WCrO6 (P4/nmm)

WCrO6 was modelled from WMoO6 (P4/nmm; itself made from WO3 by substitution) by replacing Mo by Cr.

How was it computed?
The DFT code relaxed the cell in PBEsol, with the DFT code's soft PAW datasets, plane waves to 420 eV, Gaussian smearing of 0.1 eV.

Computing times, on virtual CPUs of a shared Intel Xeon (Granite Rapids) server
Method | k-points | One run
PBEsol | 6×6×4 | 94 s on 1 CPU
One run is the wall time to compute the 16-atom cell from scratch, at fixed geometry with those k-points, plus any analysis of its bands, orbitals and charges, which differs between methods.

A machine-learned potential finds that this structure, once disturbed, distorts and gains at least 9 meV per atom. The properties listed below are for a state with no moment on Cr.

What does the calculation predict?
Property | PBEsol
Formation energy (eV/atom) | −1.803
Volume per atom (Å³) | 13.74

It has no band gap in PBEsol. The machine-learned potential MACE-MPA-0 has no result, as it relaxes the crystal to another structure.

What is known of its stability?
At 0 K, PBEsol finds it unstable, with imaginary vibration at the zone centre (down to 619i cm⁻¹).

Where are the atoms?
The crystal is tetragonal (P4/nmm). Its primitive cell in POSCAR format:
WCrO6
1.0
5.0593 0 0
0 5.0593 0
0 0 8.5909
O Cr W
12 2 2
Direct
0.5 0 0.0094
0 0.5 0.9906
0.242 0.258 0.7608
0.242 0.742 0.7608
0.758 0.742 0.7608
0.758 0.258 0.7608
0.5 0 0.5151
0 0.5 0.4849
0.258 0.242 0.2392
0.258 0.758 0.2392
0.742 0.758 0.2392
0.742 0.242 0.2392
0.5 0 0.1926
0 0.5 0.8074
0.5 0 0.7136
0 0.5 0.2864

Cr has 5 O at 1.57 to 1.78 Å; W has 5 O at 1.71 to 1.89 Å.